Relaxed structures: Ti3Te2

In Ti3Te2, a fraction x of the Te atoms was replaced by Se. Every composition used one cell of 10 atoms with 4 of these sites, and the atoms and the lattice relaxed.

Ti3Te2 (I4/mmm), relaxed in HSE06+D3(BJ) (our DFT code):
{"group": "I4/mmm", "cell": {"a": 3.425, "c": 16.682}, "sites": [["Te", "4e", 0, 0, 0.168], ["Ti", "2a", 0, 0, 0], ["Ti", "4e", 0, 0, 0.408]]}

Ti3Te2 (I4/mmm), relaxed in LDA (CP2K):
{"group": "I4/mmm", "cell": {"a": 3.466, "c": 17.341}, "sites": [["Te", "4e", 0, 0, 0.1615], ["Ti", "2a", 0, 0, 0], ["Ti", "4e", 0, 0, 0.4145]]}

Ti6Te3Se (Amm2), relaxed in rVV10 (our DFT code):
{"group": "Amm2", "cell": {"a": 4.946, "b": 4.944, "c": 17.86}, "sites": [["Se", "2a", 0, 0, 0.8537], ["Te", "2a", 0, 0, 0.162], ["Te", "2b", 0.5, 0, 0.3341], ["Te", "2b", 0.5, 0, 0.6611], ["Ti", "2a", 0, 0, 0.0012], ["Ti", "2a", 0, 0, 0.41], ["Ti", "2a", 0, 0, 0.5851], ["Ti", "2b", 0.5, 0, 0.084], ["Ti", "2b", 0.5, 0, 0.4987], ["Ti", "2b", 0.5, 0, 0.9101]]}

Ti3TeSe (Cmcm), relaxed in r2SCAN+D3(BJ) (our DFT code) (doubtful):
{"group": "Cmcm", "cell": {"a": 4.817, "b": 17.478, "c": 4.831}, "sites": [["Se", "4c", 0, 0.3964, 0.75], ["Te", "4c", 0, 0.0821, 0.75], ["Ti", "4c", 0, 0.1594, 0.25], ["Ti", "4c", 0, 0.2474, 0.75], ["Ti", "4c", 0, 0.3412, 0.25]]}

Ti3TeSe (Cmcm), relaxed in rVV10 (our DFT code):
{"group": "Cmcm", "cell": {"a": 4.874, "b": 17.854, "c": 4.887}, "sites": [["Se", "4c", 0, 0.1044, 0.75], ["Te", "4c", 0, 0.4175, 0.75], ["Ti", "4c", 0, 0.1608, 0.25], ["Ti", "4c", 0, 0.2527, 0.75], ["Ti", "4c", 0, 0.3386, 0.25]]}

Ti3TeSe (Cmcm), relaxed in HSE06+D3(BJ) (our DFT code):
{"group": "Cmcm", "cell": {"a": 4.724, "b": 16.478, "c": 4.747}, "sites": [["Se", "4c", 0, 0.0944, 0.75], ["Te", "4c", 0, 0.4244, 0.75], ["Ti", "4c", 0, 0.1542, 0.25], ["Ti", "4c", 0, 0.2518, 0.75], ["Ti", "4c", 0, 0.3447, 0.25]]}

Ti3TeSe (Cmcm), relaxed in LDA (CP2K):
{"group": "Cmcm", "cell": {"a": 4.759, "b": 17.375, "c": 4.775}, "sites": [["Se", "4c", 0, 0.1054, 0.75], ["Te", "4c", 0, 0.4185, 0.75], ["Ti", "4c", 0, 0.1604, 0.25], ["Ti", "4c", 0, 0.2532, 0.75], ["Ti", "4c", 0, 0.3388, 0.25]]}

Ti6TeSe3 (Amm2), relaxed in rVV10 (our DFT code):
{"group": "Amm2", "cell": {"a": 4.838, "b": 4.837, "c": 17.265}, "sites": [["Se", "2a", 0, 0, 0.8447], ["Se", "2b", 0.5, 0, 0.3436], ["Se", "2b", 0.5, 0, 0.6509], ["Te", "2a", 0, 0, 0.1723], ["Ti", "2a", 0, 0, 0.0008], ["Ti", "2a", 0, 0, 0.4048], ["Ti", "2a", 0, 0, 0.5903], ["Ti", "2b", 0.5, 0, 0.0904], ["Ti", "2b", 0.5, 0, 0.4981], ["Ti", "2b", 0.5, 0, 0.9042]]}

Ti3Se2 (I4/mmm), relaxed in HSE06+D3(BJ) (our DFT code):
{"group": "I4/mmm", "cell": {"a": 3.288, "c": 15.511}, "sites": [["Se", "4e", 0, 0, 0.1686], ["Ti", "2a", 0, 0, 0], ["Ti", "4e", 0, 0, 0.3961]]}
